Triclinic Na2SnSe3 from first principles

This crystal was modelled from K2SnSe3 (P-1) by replacing K by Na.

The geometry is from PBEsol (VASP, 450 eV cutoff) under symmetry constraints. Single-point runs followed with the hybrid HSE06@PBE (GPAW).

Computing times, on virtual CPUs of a shared server
Method | k-points | One run
PBEsol (VASP) | 4×4×3 | not given
HSE06@PBE (GPAW) | 3×2×2 | 94 s on 4 CPUs
One run is the wall time to compute the 12-atom cell from scratch, at fixed geometry with those k-points, plus any analysis of its bands, orbitals and charges, which differs between methods.

An atom moved by 1.0 Å as the cell relaxed, so its bonds may not be those that it was built with. The cell's proportions changed by 35% as it relaxed.

Property | PBEsol | HSE06@PBE
Band gap (eV) | 1.07 | 1.97
Formation energy (eV/atom) | −0.734 | n/a
Volume per atom (Å³) | 26.37 | n/a
Harmonic-mean electron mass (m_e) | 0.214 | n/a

In PBEsol the gap is nearly direct; the valence edge is mainly Se p; the conduction edge is mainly Se p, Se s and Sn s. The machine-learned potential PET-OMat-S has no result, as it relaxes the crystal to another structure.

The crystal is triclinic (P-1). Its primitive cell in fractional coordinates:
a, b, c = 6.013, 7.268, 8.316 Å; α, β, γ = 80.47°, 88°, 62.1°
Na 0.395 0.7957 0.9328
Na 0.605 0.2043 0.0672
Na 0.9675 0.4967 0.7162
Na 0.0325 0.5033 0.2838
Se 0.4957 0.4369 0.7287
Se 0.7736 0.9223 0.4173
Se 0.8865 0.8009 0.9199
Se 0.5043 0.5631 0.2713
Se 0.1135 0.1991 0.0801
Se 0.2264 0.0777 0.5827
Sn 0.8011 0.0799 0.6733
Sn 0.1989 0.9201 0.3267

Sn has 4 Se at 2.49 to 2.63 Å.